Relaxed structures: ZrTiGe2Te2

In ZrTiGe2Te2, one Zr atom in 4 was replaced by Sc, Hf or Bi. All runs used one cell of 24 atoms, in which the atoms and the lattice relaxed.

ZrTiGe2Te2 (P4mm), relaxed in MS-B86bl (VASP):
{"group": "P4mm", "cell": {"a": 3.821, "c": 8.373}, "sites": [["Ge", "2c", 0, 0.5, 0.7642], ["Te", "1a", 0, 0, 0.4001], ["Te", "1b", 0.5, 0.5, 0.1602], ["Ti", "1b", 0.5, 0.5, 0.5242], ["Zr", "1a", 0, 0, 0.0204]]}

ZrTiGe2Te2 (P4mm), relaxed in HSE06 (our DFT code):
{"group": "P4mm", "cell": {"a": 3.81, "c": 8.378}, "sites": [["Ge", "2c", 0, 0.5, 0.7633], ["Te", "1a", 0, 0, 0.4016], ["Te", "1b", 0.5, 0.5, 0.1591], ["Ti", "1b", 0.5, 0.5, 0.525], ["Zr", "1a", 0, 0, 0.0209]]}

Sc substituting for Zr in ZrTiGe2Te2 (P4mm), 1 in 4, relaxed in PBEsol (our DFT code):
{"group": "I4mm", "cell": {"a": 7.588, "c": 16.617}, "sites": [["Ge", "8d", 0, 0.2498, 0.1179], ["Ge", "8d", 0, 0.2502, 0.6183], ["Sc", "2a", 0, 0, 0.9884], ["Te", "2a", 0, 0, 0.2998], ["Te", "2a", 0, 0, 0.7992], ["Te", "4b", 0, 0.5, 0.2999], ["Te", "8c", 0.2496, 0.2496, 0.9202], ["Ti", "8c", 0.2498, 0.2498, 0.2384], ["Zr", "2a", 0, 0, 0.4883], ["Zr", "4b", 0, 0.5, 0.4893]]}

Sc substituting for Zr in ZrTiGe2Te2 (P4mm), 1 in 4, relaxed in HSE06 (our DFT code):
{"group": "I4mm", "cell": {"a": 7.608, "c": 16.803}, "sites": [["Ge", "8d", 0, 0.2501, 0.6189], ["Ge", "8d", 0, 0.2505, 0.1186], ["Sc", "2a", 0, 0, 0.9876], ["Te", "2a", 0, 0, 0.2998], ["Te", "2a", 0, 0, 0.7998], ["Te", "4b", 0, 0.5, 0.3002], ["Te", "8c", 0.2499, 0.2499, 0.4195], ["Ti", "8c", 0.2499, 0.2499, 0.7383], ["Zr", "2a", 0, 0, 0.4874], ["Zr", "4b", 0, 0.5, 0.4888]]}

Hf substituting for Zr in ZrTiGe2Te2 (P4mm), 1 in 4, relaxed in PBEsol (our DFT code):
{"group": "I4mm", "cell": {"a": 7.574, "c": 16.645}, "sites": [["Ge", "8d", 0, 0.2498, 0.1178], ["Ge", "8d", 0, 0.2499, 0.618], ["Hf", "2a", 0, 0, 0.9906], ["Te", "2a", 0, 0, 0.2996], ["Te", "2a", 0, 0, 0.7995], ["Te", "4b", 0, 0.5, 0.2992], ["Te", "8c", 0.2492, 0.2492, 0.9203], ["Ti", "8c", 0.25, 0.25, 0.7378], ["Zr", "2a", 0, 0, 0.4898], ["Zr", "4b", 0, 0.5, 0.49]]}

Hf substituting for Zr in ZrTiGe2Te2 (P4mm), 1 in 4, relaxed in HSE06 (our DFT code):
{"group": "I4mm", "cell": {"a": 7.604, "c": 16.821}, "sites": [["Ge", "8d", 0, 0.2499, 0.6182], ["Ge", "8d", 0, 0.2499, 0.1181], ["Hf", "2a", 0, 0, 0.9905], ["Te", "2a", 0, 0, 0.299], ["Te", "2a", 0, 0, 0.7988], ["Te", "4b", 0, 0.5, 0.2987], ["Te", "8c", 0.2493, 0.2493, 0.9212], ["Ti", "8c", 0.25, 0.25, 0.237], ["Zr", "2a", 0, 0, 0.49], ["Zr", "4b", 0, 0.5, 0.49]]}

Bi substituting for Zr in ZrTiGe2Te2 (P4mm), 1 in 4, relaxed in PBEsol (our DFT code):
{"group": "I4mm", "cell": {"a": 7.671, "c": 16.907}, "sites": [["Bi", "2a", 0, 0, 0.0019], ["Ge", "8d", 0, 0.2476, 0.6166], ["Ge", "8d", 0, 0.2656, 0.1242], ["Te", "2a", 0, 0, 0.2969], ["Te", "2a", 0, 0, 0.7941], ["Te", "4b", 0, 0.5, 0.2981], ["Te", "8c", 0.2436, 0.2436, 0.4177], ["Ti", "8c", 0.247, 0.247, 0.7372], ["Zr", "2a", 0, 0, 0.4862], ["Zr", "4b", 0, 0.5, 0.488]]}

Bi substituting for Zr in ZrTiGe2Te2 (P4mm), 1 in 4, relaxed in MS-B86bl (VASP):
{"group": "I4mm", "cell": {"a": 7.716, "c": 17.03}, "sites": [["Bi", "2a", 0, 0, 0.0015], ["Ge", "8d", 0, 0.2456, 0.6174], ["Ge", "8d", 0, 0.2649, 0.1232], ["Te", "2a", 0, 0, 0.2972], ["Te", "2a", 0, 0, 0.7953], ["Te", "4b", 0, 0.5, 0.2985], ["Te", "8c", 0.2434, 0.2434, 0.4174], ["Ti", "8c", 0.248, 0.248, 0.7369], ["Zr", "2a", 0, 0, 0.4863], ["Zr", "4b", 0, 0.5, 0.4883]]}

Bi substituting for Zr in ZrTiGe2Te2 (P4mm), 1 in 4, relaxed in HSE06 (our DFT code):
{"group": "I4mm", "cell": {"a": 7.704, "c": 17.021}, "sites": [["Bi", "2a", 0, 0, 0.0042], ["Ge", "8d", 0, 0.2469, 0.6168], ["Ge", "8d", 0, 0.2676, 0.1241], ["Te", "2a", 0, 0, 0.295], ["Te", "2a", 0, 0, 0.7945], ["Te", "4b", 0, 0.5, 0.2977], ["Te", "8c", 0.244, 0.244, 0.4188], ["Ti", "8c", 0.2458, 0.2458, 0.736], ["Zr", "2a", 0, 0, 0.4854], ["Zr", "4b", 0, 0.5, 0.4882]]}
